Li6In5Ga (P3m1)

The starting structure is that of LiIn (Fd-3m), with 1/6 of the In replaced by Ga in one ordered arrangement.

How was it computed?
Structure relaxed by PBE in the program VASP. Also run on that structure: r2SCAN+D3(BJ) (VASP). Relaxed separately: the machine-learned potential SevenNet-0.

Computing times, on virtual CPUs of a shared server
Method | k-points | One run
PBE (VASP) | 8×8×3 | 3.6 min on 1 CPU
r2SCAN+D3(BJ) (VASP) | 8×8×3 | 3.8 min on 4 CPUs
SevenNet-0 | n/a | under 1 s on 1 CPU
One run is the wall time to compute the 12-atom cell from scratch, at fixed geometry with those k-points, plus any analysis of its bands, orbitals and charges, which differs between methods.

A machine-learned potential finds that this structure, once disturbed, distorts and gains at least 24 meV per atom. The density of states is a broadened average over interpolated bands, and can be 20% or more from the value at the Fermi level itself.

Where are the atoms?
data_Li6In5Ga
_symmetry_space_group_name_H-M 'P3m1'
_symmetry_Int_Tables_number 156
_cell_length_a 4.817
_cell_length_b 4.817
_cell_length_c 11.727
_cell_angle_alpha 90
_cell_angle_beta 90
_cell_angle_gamma 120
loop_
_atom_site_label
_atom_site_fract_x
_atom_site_fract_y
_atom_site_fract_z
Li1 0.3333 0.6667 0.8324
Li2 0 0 0.7588
Li3 0 0 0.4986
Li4 0.6667 0.3333 0.4189
Li5 0.6667 0.3333 0.1709
Li6 0.3333 0.6667 0.0748
Ga1 0 0 0.9966
In1 0.6667 0.3333 0.927
In2 0.6667 0.3333 0.6715
In3 0.3333 0.6667 0.5823
In4 0.3333 0.6667 0.3286
In5 0 0 0.2396

What is known of its stability?
At 0 K, SevenNet-0 finds almost no stiffness against one strain.

What does the calculation predict?
Formation energy (eV/atom): PBE gives −0.276, SevenNet-0 gives −0.274
Volume per atom (Å³): PBE gives 19.64, SevenNet-0 gives 19.82
Density of states within 0.4 eV of E_F (states/eV per atom): PBE gives 0.19, r2SCAN+D3(BJ) gives 0.15

It has no band gap in PBE.